Relaxed structures: Ba4Hf3S10

In Ba4Hf3S10, one Hf atom in 6 (site 2 of 2) was replaced by In or Bi. All runs used one cell of 34 atoms, in which the atoms and the lattice relaxed.

In substituting for Hf (site 2 of 2) in Ba4Hf3S10 (I4/mmm), 1 in 6, spin-polarized, relaxed in r2SCAN (VASP):
34
Lattice="-4.9856 4.9856 0 -4.986 -4.986 0 2.493 2.493 17.802" pbc="T T T"
Hf -4.986 0 0.017
Hf 0 0 0.037
Ba -2.493 -2.493 2.506
S -4.986 0 2.457
S 0 0 2.459
Ba -2.493 2.493 2.505
S -4.986 -2.461 4.869
S -7.447 0 4.869
S -2.525 0 4.869
S -4.986 2.461 4.869
Hf -4.986 0 5.114
In 0 0 5.19
Ba -2.493 -2.493 7.105
Ba -2.493 2.493 7.102
S -4.986 0 7.574
S 0 0 7.681
S -2.493 -2.493 10.269
S -2.493 2.493 10.264
Ba -4.986 0 10.684
Ba 0 0 10.699
Hf -2.493 -2.493 12.743
Hf -2.493 2.493 12.734
S -2.496 0.001 12.872
S -4.985 2.49 12.872
S -0.001 2.496 12.872
S -2.49 4.985 12.872
S -2.493 -2.493 15.296
S -2.493 2.493 15.295
Ba -4.986 0 15.375
Ba 0 0 15.379
S -2.493 0.001 17.747
S -4.985 2.493 17.747
S -0.001 2.493 17.747
S -2.493 4.985 17.747

In substituting for Hf (site 2 of 2) in Ba4Hf3S10 (I4/mmm), 1 in 6, spin-polarized, relaxed in PBEsol (VASP):
34
Lattice="-4.942 4.942 0 -4.9421 -4.9421 0 2.471 2.471 17.5467" pbc="T T T"
Hf -4.942 0 0.022
Hf 0 0 0.041
S -4.942 0 2.441
S 0 0 2.449
Ba -2.471 -2.471 2.456
Ba -2.471 2.471 2.456
S -4.942 -2.442 4.774
S -7.384 0 4.774
S -2.5 0 4.774
S -4.942 2.442 4.774
Hf -4.942 0 5.066
In 0 0 5.145
Ba -2.471 -2.471 6.976
Ba -2.471 2.471 6.973
S -4.942 0 7.5
S 0 0 7.61
S -2.471 -2.471 10.088
S -2.471 2.471 10.083
Ba -4.942 0 10.558
Ba 0 0 10.577
Hf -2.471 -2.471 12.544
Hf -2.471 2.471 12.536
S -2.475 0.001 12.694
S -4.941 2.467 12.694
S -0.001 2.475 12.694
S -2.467 4.941 12.694
S -2.471 -2.471 15.074
S -2.471 2.471 15.068
Ba -4.942 0 15.178
Ba 0 0 15.184
S -2.471 0.001 17.486
S -4.941 2.471 17.486
S -0.001 2.471 17.486
S -2.471 4.941 17.486

Bi substituting for Hf (site 2 of 2) in Ba4Hf3S10 (I4/mmm), 1 in 6, spin-polarized, relaxed in r2SCAN (VASP):
34
Lattice="-5.0296 5.0296 0 -5.0301 -5.0301 0 2.515 2.515 17.8978" pbc="T T T"
Hf -5.03 0 0.025
S -5.03 0 2.442
S 0 0 2.362
Ba -2.515 -2.515 2.485
Ba -2.515 2.515 2.486
S -5.03 -2.413 4.893
S -7.442 -0.001 4.893
S -2.617 0 4.893
S -5.029 2.412 4.893
Hf -5.03 0 5.229
Bi 0 0 5.215
Ba -2.515 -2.515 7.172
Ba -2.515 2.515 7.183
S -5.03 0 7.672
S 0 0 7.837
S -2.515 -2.515 10.337
S -2.515 2.515 10.351
Ba -5.03 0 10.787
Ba 0 0 10.84
Hf -2.515 -2.515 12.802
Hf -2.515 2.515 12.826
S -2.521 -0.001 12.947
S -5.031 2.508 12.947
S 0.001 2.521 12.947
S -2.508 5.031 12.947
S -2.515 -2.515 15.339
S -2.515 2.515 15.365
Ba -5.03 0 15.456
Ba 0 0 15.466
S -2.515 0.003 17.792
S -5.026 2.515 17.792
S -0.003 2.515 17.792
S -2.515 5.026 17.792
Hf -2.515 -2.515 17.853

Bi substituting for Hf (site 2 of 2) in Ba4Hf3S10 (I4/mmm), 1 in 6, spin-polarized, relaxed in PBEsol (VASP):
34
Lattice="-4.9835 4.9835 0 -4.984 -4.984 0 2.492 2.492 17.6337" pbc="T T T"
Hf -4.984 0 0.038
Ba -2.492 -2.492 2.431
S -4.984 0 2.438
S 0 0 2.357
Ba -2.492 2.492 2.433
S -4.984 -2.392 4.776
S -7.376 -0.001 4.776
S -2.592 0 4.776
S -4.983 2.392 4.776
Hf -4.984 0 5.166
Bi 0 0 5.161
Ba -2.492 -2.492 7.035
Ba -2.492 2.492 7.051
S -4.984 0 7.589
S 0 0 7.764
S -2.492 -2.492 10.147
S -2.492 2.492 10.167
Ba -4.984 0 10.656
Ba 0 0 10.716
Hf -2.492 -2.492 12.594
Hf -2.492 2.492 12.625
S -2.5 -0.001 12.765
S -4.985 2.484 12.765
S 0.001 2.5 12.765
S -2.484 4.985 12.765
S -2.492 -2.492 15.109
S -2.492 2.492 15.143
Ba -4.984 0 15.261
Ba 0 0 15.274
S -2.492 0.003 17.532
S -4.981 2.492 17.532
S -0.003 2.492 17.532
S -2.492 4.981 17.532
Hf -2.492 -2.492 17.591
